Relaxed structures: In4Ga2P3As3

A uniaxial stress strained In4Ga2P3As3 along [001]. Positive strain is tensile. Indices refer to the conventional cell of the ordered crystal (Cm). The atoms and the rest of the lattice relaxed, so that the only stress is the imposed one.

In4Ga2P3As3 (Cm), relaxed in r2SCAN (VASP):
{"group": "Cm", "cell": {"a": 13.74, "b": 4.131, "c": 11.739, "beta": 115.34}, "sites": [["As", "2a", 0.1596, 0, 0.6979], ["As", "2a", 0.3417, 0.5, 0.0387], ["As", "2a", 0.5, 0, 0.3875], ["Ga", "2a", 0.0034, 0, 0], ["Ga", "2a", 0.4965, 0.5, 0.5015], ["In", "2a", 0.1616, 0.5, 0.8336], ["In", "2a", 0.1664, 0.5, 0.3307], ["In", "2a", 0.3325, 0, 0.1684], ["In", "2a", 0.3392, 0, 0.6677], ["P", "2a", 0.0002, 0.5, 0.8879], ["P", "2a", 0.1584, 0, 0.1974], ["P", "2a", 0.3405, 0.5, 0.5387]]}

In4Ga2P3As3 (Cm), relaxed in PBEsol (VASP):
{"group": "Cm", "cell": {"a": 13.696, "b": 4.119, "c": 11.697, "beta": 115.33}, "sites": [["As", "2a", 0.1596, 0, 0.6979], ["As", "2a", 0.3418, 0.5, 0.0386], ["As", "2a", 0.5, 0, 0.3874], ["Ga", "2a", 0.0038, 0, 0], ["Ga", "2a", 0.4961, 0.5, 0.5012], ["In", "2a", 0.1614, 0.5, 0.8336], ["In", "2a", 0.1666, 0.5, 0.3307], ["In", "2a", 0.3324, 0, 0.1683], ["In", "2a", 0.3393, 0, 0.6678], ["P", "2a", 0.0002, 0.5, 0.8879], ["P", "2a", 0.1586, 0, 0.1977], ["P", "2a", 0.3402, 0.5, 0.5388]]}

In4Ga2P3As3 (Cm), -2% uniaxial strain along [001], relaxed in r2SCAN (VASP):
{"group": "Cm", "cell": {"a": 13.768, "b": 4.16, "c": 11.505, "beta": 114.74}, "sites": [["As", "2a", 0.1595, 0, 0.6974], ["As", "2a", 0.3415, 0.5, 0.0382], ["As", "2a", 0.4998, 0, 0.3873], ["Ga", "2a", 0.0035, 0, 0.0005], ["Ga", "2a", 0.4964, 0.5, 0.5011], ["In", "2a", 0.1614, 0.5, 0.8333], ["In", "2a", 0.1667, 0.5, 0.3311], ["In", "2a", 0.3323, 0, 0.1681], ["In", "2a", 0.3394, 0, 0.668], ["P", "2a", 0.0003, 0.5, 0.8884], ["P", "2a", 0.1586, 0, 0.1977], ["P", "2a", 0.3407, 0.5, 0.5389]]}

In4Ga2P3As3 (Cm), -2% uniaxial strain along [001], relaxed in PBEsol (VASP):
{"group": "Cm", "cell": {"a": 13.726, "b": 4.149, "c": 11.463, "beta": 114.73}, "sites": [["As", "2a", 0.0002, 0.5, 0.6127], ["As", "2a", 0.1584, 0, 0.9618], ["As", "2a", 0.3404, 0.5, 0.3025], ["Ga", "2a", 0.0041, 0, 0.499], ["Ga", "2a", 0.4961, 0.5, 0.9999], ["In", "2a", 0.1606, 0.5, 0.3319], ["In", "2a", 0.1679, 0.5, 0.8319], ["In", "2a", 0.3332, 0, 0.669], ["In", "2a", 0.3386, 0, 0.1666], ["P", "2a", 0.1597, 0, 0.461], ["P", "2a", 0.3413, 0.5, 0.8021], ["P", "2a", 0.4997, 0, 0.1117]]}

In4Ga2P3As3 (Cm), -1% uniaxial strain along [001], relaxed in r2SCAN (VASP):
{"group": "Cm", "cell": {"a": 13.753, "b": 4.145, "c": 11.622, "beta": 115.04}, "sites": [["As", "2a", 0.1595, 0, 0.6976], ["As", "2a", 0.3416, 0.5, 0.0384], ["As", "2a", 0.4999, 0, 0.3874], ["Ga", "2a", 0.0034, 0, 0.0003], ["Ga", "2a", 0.4964, 0.5, 0.5012], ["In", "2a", 0.1615, 0.5, 0.8334], ["In", "2a", 0.1666, 0.5, 0.3309], ["In", "2a", 0.3324, 0, 0.1682], ["In", "2a", 0.3393, 0, 0.6679], ["P", "2a", 0.0003, 0.5, 0.8882], ["P", "2a", 0.1585, 0, 0.1976], ["P", "2a", 0.3406, 0.5, 0.5389]]}

In4Ga2P3As3 (Cm), -1% uniaxial strain along [001], relaxed in PBEsol (VASP):
{"group": "Cm", "cell": {"a": 13.71, "b": 4.134, "c": 11.58, "beta": 115.03}, "sites": [["As", "2a", 0.1596, 0, 0.6976], ["As", "2a", 0.3417, 0.5, 0.0384], ["As", "2a", 0.4999, 0, 0.3874], ["Ga", "2a", 0.0039, 0, 0.0001], ["Ga", "2a", 0.496, 0.5, 0.5011], ["In", "2a", 0.1614, 0.5, 0.8335], ["In", "2a", 0.1667, 0.5, 0.3309], ["In", "2a", 0.3323, 0, 0.1682], ["In", "2a", 0.3394, 0, 0.668], ["P", "2a", 0.0002, 0.5, 0.8881], ["P", "2a", 0.1587, 0, 0.1978], ["P", "2a", 0.3402, 0.5, 0.5389]]}

In4Ga2P3As3 (Cm), +1% uniaxial strain along [001], relaxed in r2SCAN (VASP):
{"group": "Cm", "cell": {"a": 13.727, "b": 4.117, "c": 11.857, "beta": 115.63}, "sites": [["As", "2a", 0.0001, 0.5, 0.3877], ["As", "2a", 0.1597, 0, 0.6981], ["As", "2a", 0.3418, 0.5, 0.0389], ["Ga", "2a", 0.0032, 0, 0.9998], ["Ga", "2a", 0.4966, 0.5, 0.5017], ["In", "2a", 0.1616, 0.5, 0.8337], ["In", "2a", 0.1663, 0.5, 0.3304], ["In", "2a", 0.3327, 0, 0.1686], ["In", "2a", 0.3391, 0, 0.6675], ["P", "2a", 0.0001, 0.5, 0.8877], ["P", "2a", 0.1584, 0, 0.1972], ["P", "2a", 0.3405, 0.5, 0.5386]]}

In4Ga2P3As3 (Cm), +1% uniaxial strain along [001], relaxed in PBEsol (VASP):
{"group": "Cm", "cell": {"a": 13.683, "b": 4.105, "c": 11.814, "beta": 115.63}, "sites": [["As", "2a", 0.0001, 0.5, 0.3874], ["As", "2a", 0.1597, 0, 0.698], ["As", "2a", 0.3418, 0.5, 0.0388], ["Ga", "2a", 0.0038, 0, 0.9999], ["Ga", "2a", 0.4961, 0.5, 0.5013], ["In", "2a", 0.1614, 0.5, 0.8337], ["In", "2a", 0.1665, 0.5, 0.3306], ["In", "2a", 0.3325, 0, 0.1685], ["In", "2a", 0.3393, 0, 0.6677], ["P", "2a", 0.0001, 0.5, 0.8877], ["P", "2a", 0.1586, 0, 0.1976], ["P", "2a", 0.3402, 0.5, 0.5388]]}

In4Ga2P3As3 (Cm), +2% uniaxial strain along [001], relaxed in r2SCAN (VASP):
{"group": "Cm", "cell": {"a": 13.717, "b": 4.104, "c": 11.974, "beta": 115.93}, "sites": [["As", "2a", 0.0001, 0.5, 0.3877], ["As", "2a", 0.1596, 0, 0.6982], ["As", "2a", 0.3418, 0.5, 0.039], ["Ga", "2a", 0.0032, 0, 0.9999], ["Ga", "2a", 0.4966, 0.5, 0.5017], ["In", "2a", 0.1616, 0.5, 0.8337], ["In", "2a", 0.1662, 0.5, 0.3303], ["In", "2a", 0.3328, 0, 0.1687], ["In", "2a", 0.3391, 0, 0.6674], ["P", "2a", 0, 0.5, 0.8876], ["P", "2a", 0.1584, 0, 0.1972], ["P", "2a", 0.3404, 0.5, 0.5385]]}

In4Ga2P3As3 (Cm), +2% uniaxial strain along [001], relaxed in PBEsol (VASP):
{"group": "Cm", "cell": {"a": 13.672, "b": 4.092, "c": 11.931, "beta": 115.92}, "sites": [["As", "2a", 0.0002, 0.5, 0.3875], ["As", "2a", 0.1597, 0, 0.6982], ["As", "2a", 0.3419, 0.5, 0.039], ["Ga", "2a", 0.0037, 0, 0.9998], ["Ga", "2a", 0.4962, 0.5, 0.5014], ["In", "2a", 0.1615, 0.5, 0.8338], ["In", "2a", 0.1664, 0.5, 0.3304], ["In", "2a", 0.3326, 0, 0.1686], ["In", "2a", 0.3392, 0, 0.6676], ["P", "2a", 0, 0.5, 0.8876], ["P", "2a", 0.1586, 0, 0.1975], ["P", "2a", 0.3401, 0.5, 0.5387]]}

In4Ga2P3As3 (Cm), +2% uniaxial strain along [001], other dimensions held, relaxed in r2SCAN (VASP):
{"group": "Cm", "cell": {"a": 13.791, "b": 4.131, "c": 11.974, "beta": 115.78}, "sites": [["As", "2a", 0.1583, 0, 0.961], ["As", "2a", 0.3404, 0.5, 0.3018], ["As", "2a", 0.5, 0, 0.6125], ["Ga", "2a", 0.0034, 0, 0.4982], ["Ga", "2a", 0.4967, 0.5, 0.9999], ["In", "2a", 0.1609, 0.5, 0.3326], ["In", "2a", 0.1672, 0.5, 0.8315], ["In", "2a", 0.3337, 0, 0.6696], ["In", "2a", 0.3384, 0, 0.1664], ["P", "2a", 0.1595, 0, 0.4614], ["P", "2a", 0.3415, 0.5, 0.8027], ["P", "2a", 0.4999, 0, 0.1124]]}

In4Ga2P3As3 (Cm), +2% uniaxial strain along [001], other dimensions held, relaxed in PBEsol (VASP):
{"group": "Cm", "cell": {"a": 13.746, "b": 4.119, "c": 11.931, "beta": 115.77}, "sites": [["As", "2a", 0, 0.5, 0.3873], ["As", "2a", 0.1596, 0, 0.6982], ["As", "2a", 0.3417, 0.5, 0.0389], ["Ga", "2a", 0.0037, 0, 0], ["Ga", "2a", 0.4961, 0.5, 0.5014], ["In", "2a", 0.1615, 0.5, 0.8336], ["In", "2a", 0.1665, 0.5, 0.3305], ["In", "2a", 0.3325, 0, 0.1684], ["In", "2a", 0.3393, 0, 0.6676], ["P", "2a", 0.0002, 0.5, 0.8876], ["P", "2a", 0.1587, 0, 0.1977], ["P", "2a", 0.3402, 0.5, 0.5388]]}
